Relaxed structures: NbW2MoSe8

One point defect at a time was put into NbW2MoSe8: Se-on-W antisite; Nb-on-W antisite; Mo-on-W antisite. The perfect cell has 36 atoms. Its lattice was held, and the atoms relaxed.

NbW2MoSe8 (P-6m2), relaxed in r2SCAN+D3(BJ) (VASP):
{"group": "P-6m2", "cell": {"a": 3.338, "c": 25.936}, "sites": [["Mo", "1d", "1/3", "2/3", 0.5], ["Nb", "1c", "1/3", "2/3", 0], ["Se", "2h", "1/3", "2/3", 0.1868], ["Se", "2h", "1/3", "2/3", 0.3141], ["Se", "2i", "2/3", "1/3", 0.0656], ["Se", "2i", "2/3", "1/3", 0.4366], ["W", "2i", "2/3", "1/3", 0.2504]]}

NbW2MoSe8 (P-6m2), relaxed in rev-vdW-DF2 (Quantum ESPRESSO):
{"group": "P-6m2", "cell": {"a": 3.339, "c": 26.035}, "sites": [["Mo", "1d", "1/3", "2/3", 0.5], ["Nb", "1c", "1/3", "2/3", 0], ["Se", "2h", "1/3", "2/3", 0.1862], ["Se", "2h", "1/3", "2/3", 0.3145], ["Se", "2i", "2/3", "1/3", 0.0661], ["Se", "2i", "2/3", "1/3", 0.4362], ["W", "2i", "2/3", "1/3", 0.2504]]}

NbW2MoSe8 (P-6m2), relaxed in optB88-vdW (CP2K):
{"group": "P-6m2", "cell": {"a": 3.382, "c": 26.503}, "sites": [["Mo", "1d", "1/3", "2/3", 0.5], ["Nb", "1c", "1/3", "2/3", 0], ["Se", "2h", "1/3", "2/3", 0.1873], ["Se", "2h", "1/3", "2/3", 0.3133], ["Se", "2i", "2/3", "1/3", 0.0653], ["Se", "2i", "2/3", "1/3", 0.4369], ["W", "2i", "2/3", "1/3", 0.2503]]}

A neutral Se-on-W antisite in NbW2MoSe8 (P-6m2), 36-atom cell, relaxed in r2SCAN+D3(BJ) (VASP):
36
Lattice="0 5.7824 0 -5.0077 -2.8912 0 0 0 25.9355" pbc="T T T"
Se -3.338 1.924 1.676
Se 0 1.923 1.676
Se -1.669 4.815 1.676
Se -3.338 -1.918 4.821
Se -1.669 0.974 4.821
Se 0 3.865 4.821
W -1.669 -0.954 6.472
W -3.338 1.938 6.472
W 0 1.938 6.472
Se -3.338 -1.917 8.124
Se -1.669 0.974 8.124
Se 0 3.865 8.124
Se -1.669 -0.94 11.323
Se -3.338 1.951 11.323
Se 0 1.951 11.323
Mo -3.338 -1.903 12.969
Mo -1.668 0.988 12.969
Mo 0 3.879 12.969
Se -1.668 -0.94 14.613
Se -3.339 1.951 14.613
Se 0 1.952 14.615
Se -1.854 0.978 17.751
Se -3.153 3.869 17.751
Se 0 3.963 17.762
W -1.592 -0.914 19.455
Se 0 1.249 19.466
W -3.414 1.977 19.455
Se 0 3.962 21.14
Se -1.857 0.975 21.164
Se -3.149 3.867 21.164
Se -3.34 1.925 24.21
Se 0 1.926 24.208
Se -1.666 4.816 24.21
Nb -1.668 0.96 25.911
Nb -3.339 3.851 25.911
Nb 0 3.851 25.914

A neutral Se-on-W antisite in NbW2MoSe8 (P-6m2), 36-atom cell, relaxed in rev-vdW-DF2 (Quantum ESPRESSO):
36
Lattice="0 5.7826 0 -5.0079 -2.8913 0 0 0 26.0346" pbc="T T T"
Se -3.338 1.925 1.689
Se 0 1.922 1.688
Se -1.669 4.816 1.689
Se -3.338 -1.918 4.822
Se -1.669 0.974 4.822
Se 0 3.865 4.822
W -1.669 -0.954 6.492
W -3.338 1.937 6.492
W 0 1.938 6.492
Se -3.338 -1.917 8.164
Se -1.669 0.974 8.164
Se 0 3.865 8.164
Se -1.669 -0.942 11.365
Se -3.338 1.949 11.365
Se 0 1.949 11.365
Mo -3.338 -1.906 13.027
Mo -1.669 0.986 13.027
Mo 0 3.877 13.027
Se -1.667 -0.942 14.687
Se -3.34 1.949 14.687
Se 0 1.95 14.69
Se -1.855 0.974 17.798
Se -3.152 3.865 17.798
Se 0 3.959 17.823
W -1.597 -0.91 19.533
Se 0 1.272 19.541
W -3.409 1.982 19.533
Se 0 3.961 21.235
Se -1.858 0.973 21.271
Se -3.149 3.864 21.271
Se -3.342 1.925 24.282
Se 0 1.927 24.283
Se -1.665 4.816 24.282
Nb -1.669 0.96 26.002
Nb -3.338 3.851 26.002
Nb 0 3.852 26.007

A neutral Se-on-W antisite in NbW2MoSe8 (P-6m2), 36-atom cell, relaxed in optB88-vdW (CP2K):
36
Lattice="0 5.8577 0 -5.073 -2.9289 0 0 0 26.5025" pbc="T T T"
Se -3.381 1.942 1.706
Se 0 1.94 1.706
Se -1.69 4.871 1.706
Se -3.381 -1.942 4.947
Se -1.691 0.987 4.947
Se 0 3.916 4.947
W -1.69 -0.966 6.618
W -3.382 1.963 6.618
W 0 1.963 6.617
Se -3.381 -1.942 8.289
Se -1.691 0.987 8.289
Se 0 3.916 8.289
Se -1.69 -0.948 11.579
Se -3.381 1.981 11.579
Se 0 1.981 11.578
Mo -3.382 -1.923 13.252
Mo -1.69 1.005 13.252
Mo 0 3.933 13.253
Se -1.689 -0.948 14.923
Se -3.383 1.981 14.923
Se 0 1.982 14.928
Se -1.894 0.985 18.143
Se -3.178 3.913 18.143
Se 0 4.029 18.152
W -1.609 -0.923 19.877
Se 0 1.278 19.886
W -3.463 2.006 19.877
Se -1.897 0.982 21.614
Se -3.175 3.911 21.614
Se 0 4.024 21.588
Se -3.385 1.943 24.748
Se 0 1.944 24.745
Se -1.687 4.872 24.748
Nb -1.69 0.966 26.478
Nb -3.382 3.895 26.478
Nb 0 3.894 26.481

A neutral Nb-on-W antisite in NbW2MoSe8 (P-6m2), 36-atom cell, relaxed in r2SCAN+D3(BJ) (VASP):
{"group": "P31m", "cell": {"a": 5.782, "c": 25.936}, "sites": [["Mo", "3c", 0, 0.3333, 0.5006], ["Nb", "1a", 0, 0, 0.7491], ["Nb", "3c", 0, 0.3333, 0.9998], ["Se", "1a", 0, 0, 0.0655], ["Se", "1a", 0, 0, 0.4372], ["Se", "1a", 0, 0, 0.564], ["Se", "1a", 0, 0, 0.9341], ["Se", "2b", "1/3", "2/3", 0.0655], ["Se", "2b", "1/3", "2/3", 0.4372], ["Se", "2b", "1/3", "2/3", 0.564], ["Se", "2b", "1/3", "2/3", 0.9341], ["Se", "3c", 0, 0.3333, 0.1869], ["Se", "3c", 0, 0.3333, 0.3142], ["Se", "3c", 0, 0.3393, 0.6849], ["Se", "3c", 0, 0.3394, 0.8133], ["W", "1a", 0, 0, 0.2505], ["W", "2b", "1/3", "2/3", 0.2505], ["W", "2b", "1/3", "2/3", 0.7491]]}

A neutral Nb-on-W antisite in NbW2MoSe8 (P-6m2), 36-atom cell, relaxed in rev-vdW-DF2 (Quantum ESPRESSO):
{"group": "P31m", "cell": {"a": 5.783, "c": 26.035}, "sites": [["Mo", "3c", 0, 0.3333, 0.5007], ["Nb", "1a", 0, 0, 0.7491], ["Nb", "3c", 0, 0.3334, 0.9998], ["Se", "1a", 0, 0, 0.0659], ["Se", "1a", 0, 0, 0.4369], ["Se", "1a", 0, 0, 0.5645], ["Se", "1a", 0, 0, 0.9337], ["Se", "2b", "1/3", "2/3", 0.066], ["Se", "2b", "1/3", "2/3", 0.4369], ["Se", "2b", "1/3", "2/3", 0.5644], ["Se", "2b", "1/3", "2/3", 0.9337], ["Se", "3c", 0, 0.3333, 0.1862], ["Se", "3c", 0, 0.3333, 0.3146], ["Se", "3c", 0, 0.3389, 0.6845], ["Se", "3c", 0, 0.339, 0.8138], ["W", "1a", 0, 0, 0.2504], ["W", "2b", "1/3", "2/3", 0.2504], ["W", "2b", "1/3", "2/3", 0.7491]]}

A neutral Nb-on-W antisite in NbW2MoSe8 (P-6m2), 36-atom cell, relaxed in optB88-vdW (CP2K):
{"group": "P31m", "cell": {"a": 5.858, "c": 26.503}, "sites": [["Mo", "3c", 0, 0.3333, 0.5005], ["Nb", "1a", 0, 0, 0.7493], ["Nb", "3c", 0, 0.3334, 0.9998], ["Se", "1a", 0, 0, 0.0652], ["Se", "1a", 0, 0, 0.4374], ["Se", "1a", 0, 0, 0.5636], ["Se", "1a", 0, 0, 0.9345], ["Se", "2b", "1/3", "2/3", 0.0652], ["Se", "2b", "1/3", "2/3", 0.4374], ["Se", "2b", "1/3", "2/3", 0.5636], ["Se", "2b", "1/3", "2/3", 0.9345], ["Se", "3c", 0, "1/3", 0.1873], ["Se", "3c", 0, 0.3333, 0.3134], ["Se", "3c", 0, 0.3401, 0.6856], ["Se", "3c", 0, 0.3402, 0.8129], ["W", "1a", 0, 0, 0.2503], ["W", "2b", "1/3", "2/3", 0.2503], ["W", "2b", "1/3", "2/3", 0.7493]]}

A neutral Mo-on-W antisite in NbW2MoSe8 (P-6m2), 36-atom cell, relaxed in r2SCAN+D3(BJ) (VASP):
{"group": "P31m", "cell": {"a": 5.782, "c": 25.936}, "sites": [["Mo", "1a", 0, 0, 0.7497], ["Mo", "3c", 0, 0.3333, 0.5001], ["Nb", "3c", 0, 0.3333, 0.9998], ["Se", "1a", 0, 0, 0.0655], ["Se", "1a", 0, 0, 0.4367], ["Se", "1a", 0, 0, 0.5635], ["Se", "1a", 0, 0, 0.9342], ["Se", "2b", "1/3", "2/3", 0.0655], ["Se", "2b", "1/3", "2/3", 0.4367], ["Se", "2b", "1/3", "2/3", 0.5635], ["Se", "2b", "1/3", "2/3", 0.9342], ["Se", "3c", 0, 0.3333, 0.1867], ["Se", "3c", 0, "1/3", 0.314], ["Se", "3c", 0, 0.3339, 0.6861], ["Se", "3c", 0, 0.3339, 0.8133], ["W", "1a", 0, 0, 0.2503], ["W", "2b", "1/3", "2/3", 0.2503], ["W", "2b", "1/3", "2/3", 0.7497]]}

A neutral Mo-on-W antisite in NbW2MoSe8 (P-6m2), 36-atom cell, relaxed in rev-vdW-DF2 (Quantum ESPRESSO):
{"group": "P31m", "cell": {"a": 5.783, "c": 26.035}, "sites": [["Mo", "1a", 0, 0, 0.7498], ["Mo", "3c", 0, 0.3333, 0.5001], ["Nb", "3c", 0, 0.3333, 0.9998], ["Se", "1a", 0, 0, 0.0659], ["Se", "1a", 0, 0, 0.4364], ["Se", "1a", 0, 0, 0.5639], ["Se", "1a", 0, 0, 0.9337], ["Se", "2b", "1/3", "2/3", 0.0659], ["Se", "2b", "1/3", "2/3", 0.4363], ["Se", "2b", "1/3", "2/3", 0.564], ["Se", "2b", "1/3", "2/3", 0.9337], ["Se", "3c", 0, "1/3", 0.1861], ["Se", "3c", 0, "1/3", 0.3144], ["Se", "3c", 0, 0.3334, 0.6858], ["Se", "3c", 0, 0.3334, 0.8138], ["W", "1a", 0, 0, 0.2502], ["W", "2b", "1/3", "2/3", 0.2502], ["W", "2b", "1/3", "2/3", 0.7498]]}

A neutral Mo-on-W antisite in NbW2MoSe8 (P-6m2), 36-atom cell, relaxed in optB88-vdW (CP2K):
{"group": "P31m", "cell": {"a": 5.858, "c": 26.503}, "sites": [["Mo", "1a", 0, 0, 0.7496], ["Mo", "3c", 0, 0.3333, 0.5002], ["Nb", "3c", 0, 0.3333, 0.9998], ["Se", "1a", 0, 0, 0.0651], ["Se", "1a", 0, 0, 0.4371], ["Se", "1a", 0, 0, 0.5633], ["Se", "1a", 0, 0, 0.9345], ["Se", "2b", "1/3", "2/3", 0.0652], ["Se", "2b", "1/3", "2/3", 0.4371], ["Se", "2b", "1/3", "2/3", 0.5633], ["Se", "2b", "1/3", "2/3", 0.9345], ["Se", "3c", 0, 0.3333, 0.1873], ["Se", "3c", 0, "1/3", 0.3134], ["Se", "3c", 0, 0.3347, 0.8127], ["Se", "3c", 0, 0.3347, 0.6866], ["W", "1a", 0, 0, 0.2503], ["W", "2b", "1/3", "2/3", 0.2503], ["W", "2b", "1/3", "2/3", 0.7497]]}
